Relaxed structures: NaBiO3

In NaBiO3, one Na atom in 6 was replaced by Li, Mg or Hg. All runs used one cell of 30 atoms, in which the atoms and the lattice relaxed.

NaBiO3 (R-3), relaxed in optB88-vdW (SIESTA):
{"group": "R-3", "cell": {"a": 5.747, "c": 15.853}, "sites": [["Bi", "6c", 0, 0, 0.3461], ["Na", "6c", 0, 0, 0.137], ["O", "18f", 0.0218, 0.6337, 0.9222]]}

Li substituting for Na in NaBiO3 (R-3), 1 in 6, relaxed in PBE (VASP):
30
Lattice="-2.8271 4.8967 0 2.8271 4.8967 0 0 0 -16.0613" pbc="T T T"
Bi 0 3.264 -15.804
O 0.813 4.983 -14.805
O -1.745 6.598 -14.805
O 0.933 8.006 -14.805
Li 0 0 -14.067
Na 0 6.529 -12.889
O -0.668 1.554 -11.994
O 1.816 3.541 -11.994
O -1.148 4.699 -11.994
Bi 0 3.264 -10.924
Bi 0 0 -10.641
O 0.687 1.709 -9.565
O -1.691 3.447 -9.565
O 1.003 4.637 -9.565
Na 0 6.529 -8.535
Na 0 3.264 -7.602
O -0.999 5.158 -6.544
O 1.687 6.349 -6.544
O -0.688 8.08 -6.544
Bi 0 0 -5.489
Bi 0 6.529 -5.183
O 1.144 5.084 -4.118
O -1.823 6.26 -4.118
O 0.679 8.242 -4.118
Na 0 3.264 -3.105
Na 0 0 -2.156
O -1.002 1.913 -1.121
O 1.672 3.072 -1.121
O -0.67 4.808 -1.121
Bi 0 6.529 -0.084

Li substituting for Na in NaBiO3 (R-3), 1 in 6, relaxed in optB88-vdW (SIESTA):
30
Lattice="-2.8633 4.9594 0 2.8633 4.9594 0 0 0 -15.6061" pbc="T T T"
Bi 0 3.306 -15.288
O 0.832 5.074 -14.321
O -1.749 6.661 -14.321
O 0.916 8.103 -14.321
Li 0 0 -13.54
Na 0 6.613 -12.526
O -0.679 1.534 -11.737
O 1.875 3.604 -11.737
O -1.195 4.781 -11.737
Bi 0 3.306 -10.702
Bi 0 0 -10.285
O 0.718 1.766 -9.261
O -1.693 3.455 -9.261
O 0.975 4.699 -9.261
Na 0 6.613 -8.29
Na 0 3.306 -7.383
O -0.984 5.227 -6.423
O 1.692 6.453 -6.423
O -0.708 8.158 -6.423
Bi 0 0 -5.388
Bi 0 6.613 -4.985
O 1.174 5.123 -3.95
O -1.877 6.341 -3.95
O 0.703 8.374 -3.95
Na 0 3.306 -3.009
Na 0 0 -2.061
O -0.985 1.943 -1.142
O 1.674 3.135 -1.142
O -0.688 4.841 -1.142
Bi 0 6.613 -0.131

Mg substituting for Na in NaBiO3 (R-3), 1 in 6, relaxed in PBE (VASP):
30
Lattice="-2.8452 4.9281 0 2.8452 4.9281 0 0 0 -15.7644" pbc="T T T"
Bi 0 3.285 -15.435
O 0.909 5.034 -14.447
O -1.785 6.552 -14.447
O 0.876 8.126 -14.447
Mg 0 0 -13.515
Na 0 6.571 -12.596
O -0.616 1.475 -11.912
O 1.876 3.657 -11.912
O -1.26 4.724 -11.912
Bi 0 3.285 -10.889
Bi 0 0 -10.381
O 0.734 1.766 -9.478
O -1.683 3.41 -9.478
O 0.949 4.68 -9.478
Na 0 6.571 -8.365
Na 0 3.285 -7.477
O -1.013 5.201 -6.464
O 1.693 6.378 -6.464
O -0.679 8.133 -6.464
Bi 0 0 -5.401
Bi 0 6.571 -5.092
O 1.154 5.121 -4.035
O -1.833 6.296 -4.035
O 0.678 8.295 -4.035
Na 0 3.285 -3.045
Na 0 0 -2.077
O -1.009 1.941 -1.045
O 1.669 3.084 -1.045
O -0.66 4.831 -1.045
Bi 0 6.571 -0.049

Mg substituting for Na in NaBiO3 (R-3), 1 in 6, relaxed in optB88-vdW (SIESTA):
30
Lattice="-2.8779 4.9846 0 2.8779 4.9846 0 0 0 -15.4435" pbc="T T T"
Bi 0 3.323 -15.094
O 0.917 5.118 -14.129
O -1.782 6.616 -14.129
O 0.865 8.204 -14.129
Mg 0 0 -13.254
Na 0 6.646 -12.344
O -0.659 1.462 -11.681
O 1.941 3.682 -11.681
O -1.282 4.825 -11.681
Bi 0 3.323 -10.705
Bi 0 0 -10.082
O 0.757 1.818 -9.217
O -1.682 3.42 -9.217
O 0.925 4.731 -9.217
Na 0 6.646 -8.199
Na 0 3.323 -7.318
O -0.999 5.258 -6.381
O 1.702 6.475 -6.381
O -0.703 8.206 -6.381
Bi 0 0 -5.333
Bi 0 6.646 -4.944
O 1.179 5.156 -3.902
O -1.88 6.37 -3.902
O 0.701 8.413 -3.902
Na 0 3.323 -2.993
Na 0 0 -2.036
O -0.983 1.954 -1.097
O 1.678 3.156 -1.097
O -0.694 4.859 -1.097
Bi 0 6.646 -0.131

Hg substituting for Na in NaBiO3 (R-3), 1 in 6, relaxed in PBE (VASP):
30
Lattice="-2.8654 4.963 0 2.8654 4.963 0 0 0 -16.1529" pbc="T T T"
Bi 0 3.309 -15.991
O 0.721 5.056 -14.912
O -1.713 6.773 -14.912
O 0.992 8.023 -14.912
Hg 0 0 -13.946
Na 0 6.617 -12.929
O -0.671 1.543 -12.015
O 1.864 3.611 -12.015
O -1.194 4.772 -12.015
Bi 0 3.309 -10.951
Bi 0 0 -10.582
O 0.701 1.747 -9.59
O -1.703 3.482 -9.59
O 1.002 4.697 -9.59
Na 0 6.617 -8.535
Na 0 3.309 -7.578
O -1.02 5.241 -6.592
O 1.702 6.422 -6.592
O -0.682 8.189 -6.592
Bi 0 0 -5.543
Bi 0 6.617 -5.229
O 1.167 5.164 -4.172
O -1.842 6.334 -4.172
O 0.675 8.354 -4.172
Na 0 3.309 -3.234
Na 0 0 -2.251
O -1.003 1.919 -1.168
O 1.705 3.135 -1.168
O -0.702 4.872 -1.168
Bi 0 6.617 -0.178

Hg substituting for Na in NaBiO3 (R-3), 1 in 6, relaxed in optB88-vdW (SIESTA):
30
Lattice="-2.8997 5.0225 0 2.8997 5.0225 0 0 0 -15.7086" pbc="T T T"
Bi 0 3.348 -15.497
O 0.72 5.147 -14.443
O -1.702 6.848 -14.443
O 0.982 8.095 -14.443
Hg 0 0 -13.601
Na 0 6.697 -12.571
O -0.698 1.531 -11.736
O 1.923 3.652 -11.736
O -1.225 4.862 -11.736
Bi 0 3.348 -10.712
Bi 0 0 -10.225
O 0.729 1.799 -9.271
O -1.706 3.492 -9.271
O 0.977 4.754 -9.271
Na 0 6.697 -8.32
Na 0 3.348 -7.37
O -1.006 5.301 -6.467
O 1.711 6.523 -6.467
O -0.706 8.265 -6.467
Bi 0 0 -5.435
Bi 0 6.697 -5.039
O 1.191 5.2 -4
O -1.891 6.414 -4
O 0.7 8.476 -4
Na 0 3.348 -3.13
Na 0 0 -2.168
O -0.971 1.929 -1.188
O 1.715 3.217 -1.188
O -0.744 4.899 -1.188
Bi 0 6.697 -0.24
